Relaxed structures: Ti

In pure Ti, a fraction x of the Ti atoms was replaced by Co. Every composition used one cell of 6 atoms, and the atoms and the lattice relaxed.

TiCo (R-3m), relaxed in PBE (VASP):
{"group": "R-3m", "cell": {"a": 4.926, "c": 11.295}, "sites": [["Co", "9d", 0, 0.5, 0.5], ["Ti", "3a", 0, 0, 0], ["Ti", "6c", 0, 0, 0.3744]]}

Co (P63/mmc), spin-polarized, relaxed in PBE (VASP):
{"group": "P6_3/mmc", "cell": {"a": 2.49, "c": 4.025}, "sites": [["Co", "2d", "1/3", "2/3", 0.75]]}
